Computed properties of AgTaWMo (Pm)

AgTaWMo was derived from TiTaWMo (Pm; itself made from WMo by substitution) by replacing Ti by Ag.

How was it computed?
We optimised the atoms and lattice with plane-wave r2SCAN in our DFT code, keeping the symmetry. For comparison we relaxed it with PBEsol (our DFT code).

Computing times, on virtual CPUs of a shared AMD EPYC server
Method | k-points | One run
r2SCAN (our DFT code) | 13×8×7 | 94 s on 1 CPU
PBEsol (our DFT code) | 13×8×7 | 64 s on 1 CPU
r2SCAN+rVV10 (VASP) | 13×8×7 | not given
TM (VASP) | 13×8×7 | not given
HSE06 (our DFT code) | 11×7×6 | 1.8 min on 4 CPUs
HSE12s (our DFT code) | 11×7×6 | 67 s on 4 CPUs
PBEsol+DMFT (w2dynamics) | 14×8×6 | not given
One run is the wall time to compute the 4-atom cell from scratch, at fixed geometry with those k-points, plus any analysis of its bands, orbitals and charges, which differs between methods. DMFT's k-points and times are for primitive cells, which can have fewer atoms, and one run covers its bands and all the iterations of its loop.

The plasma energy is the unscreened one, from the bands' slopes on the Fermi surface, which was sampled on a fine grid of its own, and not on the k-mesh. It is not the plasmon's energy, which is shifted by transitions between bands. Among metals that have been measured, Drude fits to optical data mostly come within 10% of such values for simple and noble metals. They are up to about 40% lower for transition metals and their compounds, and lower still for strongly correlated ones. The mean over directions is a root mean square. Spin-orbit coupling can matter with Ta and W: in tests on metals with 5d elements, it lowered the plasma energy by 5% typically and 17% at most. The product ρλ of resistivity and mean free path follows from the Fermi surface alone, which was sampled on a fine grid of its own, and not on the k-mesh. It assumes one mean free path λ for all electrons, and gives neither ρ nor λ by itself. The smaller it is, the less resistivity a thin film's or wire's surfaces add. As a guide to real films it is rough: among metals that have been measured, fits to resistivity against thickness match it for some, and are larger for most, at times tenfold. The mean over directions is a harmonic one. Spin-orbit coupling can matter with Ta and W: in tests on W and Pt, it raised ρλ by 10 to 25%.

What does the calculation predict?
Formation energy (eV/atom): r2SCAN gives 0.341, PBEsol gives 0.300
Volume per atom (Å³): r2SCAN gives 16.64, PBEsol gives 16.32
Drude plasma energy (mean over directions), in eV: r2SCAN gives 4.62, PBEsol gives 4.61
Resistivity times mean free path, ρλ (mean over directions), in 10⁻¹⁶ Ω m²: r2SCAN gives 10.38, PBEsol gives 10.18

It has no band gap in r2SCAN. It has none in HSE06 or HSE12s either. Dynamical mean-field theory (PBEsol+DMFT in w2dynamics; U = 3.2 eV and J = 0.53 eV on Mo d) describes the paramagnet at 600 K. Such results depend on U and J. The paramagnet is a Fermi liquid. It has a mass enhancement of 1.0 and no large unscreened d moment.

What is known of its stability?
At 0 K, PBEsol finds an imaginary vibration in a supercell of 120 atoms, which may only come from too few k-points. In r2SCAN it is unstable against its elements.

Where are the atoms?
data_AgTaWMo
_symmetry_space_group_name_H-M 'Pm'
_symmetry_Int_Tables_number 6
_cell_length_a 2.706
_cell_length_b 4.499
_cell_length_c 5.591
_cell_angle_alpha 90
_cell_angle_beta 102.08
_cell_angle_gamma 90
loop_
_atom_site_label
_atom_site_fract_x
_atom_site_fract_y
_atom_site_fract_z
Ag1 0.7579 0.5 0.2504
Mo1 0.0219 0 0.9812
Ta1 0.4865 0 0.5095
W1 0.2338 0.5 0.7589